Relaxed structures: Ca2AuGe2

Films of Ca2AuGe2 with (010) faces were cut to different thicknesses. Each has the bulk's composition, and bare surfaces. Indices refer to the conventional cell of the ordered crystal (C2/m). The in-plane lattice was held at the bulk's, and all atoms relaxed.

The (010) surface of Ca2AuGe2 (C2/m), 4.4 Å film, relaxed in r2SCAN:
20
Lattice="10.7763 -0.0237 0 -5.1068 9.4405 0 0 0 15.2165" pbc="T T F"
Ge 4.969 1.117 6.215
Ca 4.525 4.266 6.202
Ca 1.145 5.151 6.202
Ge 0.7 8.3 6.215
Ca 7.937 2.022 6.436
Ca -2.267 7.394 6.436
Au 2.436 2.234 6.8
Au 3.233 7.183 6.8
Ge -1.388 4.707 7.505
Ge 7.057 4.71 7.505
Ge 9.611 -0.01 7.712
Ge -3.941 9.427 7.712
Au 5.787 2.462 8.416
Au -0.117 6.954 8.416
Ca 0.286 2.674 8.78
Ca 5.383 6.743 8.78
Ca 3.698 0.431 9.015
Ge 3.254 3.58 9.002
Ge 2.416 5.837 9.002
Ca 1.971 8.986 9.015

The (010) surface of Ca2AuGe2 (C2/m), 4.4 Å film, relaxed in PBEsol:
20
Lattice="10.5974 0.0002 0 -5.0012 9.3666 0 0 0 15.2165" pbc="T T F"
Ge 4.904 1.16 6.227
Ca 4.479 4.357 6.235
Ca 1.117 5.009 6.235
Ge 0.692 8.206 6.227
Ca 7.816 2.158 6.411
Ca -2.22 7.209 6.411
Au 2.466 2.202 6.814
Au 3.13 7.165 6.814
Ge 9.417 0.02 7.51
Ge -3.821 9.347 7.51
Ge -1.32 4.663 7.707
Ge 6.916 4.704 7.707
Au 5.631 2.482 8.402
Au -0.034 6.885 8.402
Ca 0.28 2.525 8.805
Ca 5.316 6.842 8.805
Ca 3.618 0.326 8.981
Ge 3.193 3.523 8.989
Ge 2.403 5.844 8.989
Ca 1.979 9.041 8.981

The (010) surface of Ca2AuGe2 (C2/m), 6.6 Å film, relaxed in r2SCAN:
30
Lattice="10.7763 -0.0237 0 -5.1068 9.4405 0 0 0 17.4331" pbc="T T F"
Ge 5.227 1.202 6.349
Ge 0.443 8.215 6.349
Ge 9.595 0.165 6.463
Ge -3.925 9.251 6.463
Au 2.548 2.005 6.62
Ca 8.009 2.713 6.581
Ca 4.712 4.418 6.605
Ca 0.957 4.999 6.605
Ca -2.339 6.703 6.581
Au 3.121 7.412 6.62
Ca 3.498 0.165 8.717
Ca 0.176 1.794 8.717
Au 5.771 2.412 8.717
Ge 2.773 3.475 8.717
Ge -1.271 4.534 8.717
Ge 6.94 4.883 8.717
Ge 2.896 5.942 8.717
Au -0.102 7.004 8.717
Ca 5.493 7.623 8.717
Ca 2.172 9.252 8.717
Au 2.548 2.005 10.813
Ca 4.712 4.418 10.828
Ca 0.957 4.999 10.828
Au 3.121 7.412 10.813
Ca 8.009 2.713 10.852
Ca -2.339 6.703 10.852
Ge 9.595 0.165 10.97
Ge -3.925 9.251 10.97
Ge 5.227 1.202 11.084
Ge 0.443 8.215 11.084

The (010) surface of Ca2AuGe2 (C2/m), 6.6 Å film, relaxed in PBEsol:
30
Lattice="10.5974 0.0002 0 -5.0012 9.3666 0 0 0 17.4331" pbc="T T F"
Ge 5.124 1.233 6.349
Ge 0.472 8.134 6.349
Ge 9.412 0.186 6.499
Ge -3.816 9.181 6.499
Au 2.557 1.997 6.598
Ca 7.864 2.734 6.616
Ca 4.633 4.478 6.57
Ca 0.963 4.889 6.57
Ca -2.267 6.633 6.616
Au 3.04 7.37 6.598
Ca 3.446 0.12 8.717
Ca 0.192 1.78 8.717
Au 5.583 2.455 8.717
Ge 2.804 3.422 8.717
Ge -1.214 4.503 8.717
Ge 6.81 4.864 8.717
Ge 2.792 5.945 8.717
Au 0.013 6.912 8.717
Ca 5.404 7.587 8.717
Ca 2.15 9.247 8.717
Au 2.557 1.997 10.835
Ca 7.864 2.734 10.817
Ca -2.267 6.633 10.817
Au 3.04 7.37 10.835
Ge 9.412 0.186 10.934
Ca 4.633 4.478 10.863
Ca 0.963 4.889 10.863
Ge -3.816 9.181 10.934
Ge 5.124 1.233 11.084
Ge 0.472 8.134 11.084

The (010) surface of Ca2AuGe2 (C2/m), 8.9 Å film, relaxed in r2SCAN:
40
Lattice="10.7763 -0.0237 0 -5.1068 9.4405 0 0 0 19.6496" pbc="T T F"
Ge 5.168 1.244 6.293
Ge 0.501 8.173 6.293
Ge 9.598 0.167 6.639
Ca 7.945 2.637 6.569
Ca 4.69 4.391 6.57
Ca 0.98 5.026 6.57
Ca -2.276 6.78 6.569
Ge -3.928 9.25 6.639
Au 2.58 1.969 6.65
Au 3.09 7.448 6.65
Ge -1.273 4.532 8.495
Ge 6.942 4.885 8.495
Au 5.751 2.417 8.648
Au -0.082 7 8.648
Ge 2.844 3.455 8.68
Ge 2.825 5.962 8.68
Ca 3.504 0.197 8.818
Ca 0.195 1.812 8.841
Ca 5.475 7.604 8.841
Ca 2.166 9.22 8.818
Ca 8.028 2.884 10.809
Ca 4.719 4.5 10.831
Ca 0.95 4.917 10.831
Ca -2.359 6.533 10.809
Ge 5.379 1.242 10.97
Au 2.471 2.28 11.001
Au 3.198 7.137 11.001
Ge 0.291 8.175 10.97
Ge 9.496 0.165 11.155
Ge -3.826 9.252 11.155
Au 5.643 2.728 12.999
Ge -1.375 4.53 13.01
Ge 7.045 4.887 13.01
Au 0.026 6.689 12.999
Ca 3.533 0.306 13.079
Ca 0.278 2.059 13.081
Ca 5.392 7.358 13.081
Ca 2.137 9.111 13.079
Ge 3.055 3.453 13.357
Ge 2.615 5.964 13.357

The (010) surface of Ca2AuGe2 (C2/m), 8.9 Å film, relaxed in PBEsol:
40
Lattice="10.5974 0.0002 0 -5.0012 9.3666 0 0 0 19.6496" pbc="T T F"
Ge 5.075 1.263 6.315
Ge 0.521 8.104 6.315
Ge 9.414 0.188 6.649
Ca 7.821 2.674 6.588
Ca 4.605 4.456 6.553
Ca 0.992 4.911 6.553
Ca -2.225 6.693 6.588
Ge -3.818 9.179 6.649
Au 2.538 1.987 6.65
Au 3.058 7.38 6.65
Ge -1.219 4.494 8.52
Ge 6.815 4.872 8.52
Au 5.593 2.468 8.647
Au 0.003 6.899 8.647
Ge 2.864 3.414 8.707
Ge 2.732 5.953 8.707
Ca 3.445 0.142 8.796
Ca 2.151 9.225 8.796
Ca 0.206 1.79 8.851
Ca 5.39 7.577 8.851
Ca 7.891 2.894 10.799
Ca -2.295 6.473 10.799
Ge 5.232 1.269 10.943
Ca 4.652 4.541 10.853
Ca 0.945 4.826 10.853
Ge 0.364 8.097 10.943
Au 2.504 2.215 11.002
Au 3.093 7.152 11.002
Ge 9.315 0.189 11.13
Ge -3.719 9.178 11.13
Au 5.559 2.696 12.999
Ge -1.317 4.496 13.001
Ge 6.914 4.871 13.001
Au 0.037 6.671 12.999
Ca 3.492 0.228 13.097
Ca 0.276 2.01 13.062
Ca 5.321 7.357 13.062
Ca 2.104 9.139 13.097
Ge 3.022 3.42 13.335
Ge 2.574 5.946 13.335
